Crystal record: TlKPb2I6 (P4/mmm)

TlKPb2I6 was built from CsKPb2I6 (P4/mmm; itself made from CsPbI3 by substitution) by replacing Cs by Tl.

Our DFT code relaxed the cell in PBEsol, with our DFT code's soft PAW datasets, plane waves to 420 eV, Gaussian smearing of 0.02 eV. That geometry also served for the hybrid HSE06 (VASP). A copy was also relaxed with the machine-learned potential MACE-MPA-0.

Computing times, on virtual CPUs of a shared Intel Xeon (Granite Rapids) server
Method | k-points | One run
PBEsol (our DFT code) | 4×4×2 | 92 s on 1 CPU
r2SCAN (VASP) | 4×4×2 | not given
HSE06 (VASP) | 2×2×1 | not given
MACE-MPA-0 | n/a | under 1 s on 1 CPU
One run is the wall time to compute the 10-atom cell from scratch, at fixed geometry with those k-points, plus any analysis of its bands, orbitals and charges, which differs between methods.

A machine-learned potential finds that this structure, once disturbed, distorts and gains at least 107 meV per atom. Spin-orbit coupling is left out of the properties listed below, though the crystal holds I, Pb and Tl. The formation energy's elemental references include the I2 molecule.

data_TlKPb2I6
_symmetry_space_group_name_H-M 'P4/mmm'
_symmetry_Int_Tables_number 123
_cell_length_a 6.201
_cell_length_b 6.201
_cell_length_c 12.471
_cell_angle_alpha 90
_cell_angle_beta 90
_cell_angle_gamma 90
loop_
_atom_site_label
_atom_site_fract_x
_atom_site_fract_y
_atom_site_fract_z
K1 0.5 0.5 0
I1 0 0 0
I2 0 0.5 0.2747
I3 0 0 0.5
Tl1 0.5 0.5 0.5
Pb1 0 0 0.2528

At 0 K, PBEsol finds it unstable, with imaginary vibration at the zone centre (down to 50i cm⁻¹).

Property | Method and value
Band gap (eV) | PBEsol gives 1.30, HSE06 gives 1.95
Formation energy (eV/atom) | PBEsol gives −0.832, MACE-MPA-0 gives −0.873
Volume per atom (Å³) | PBEsol gives 47.95, MACE-MPA-0 gives 50.94
Harmonic-mean electron mass (m_e) | PBEsol gives 0.161
Harmonic-mean hole mass (m_e) | PBEsol gives 0.15

In PBEsol the gap is direct; the valence edge is mainly I p and Pb s; the conduction edge is mainly Pb p.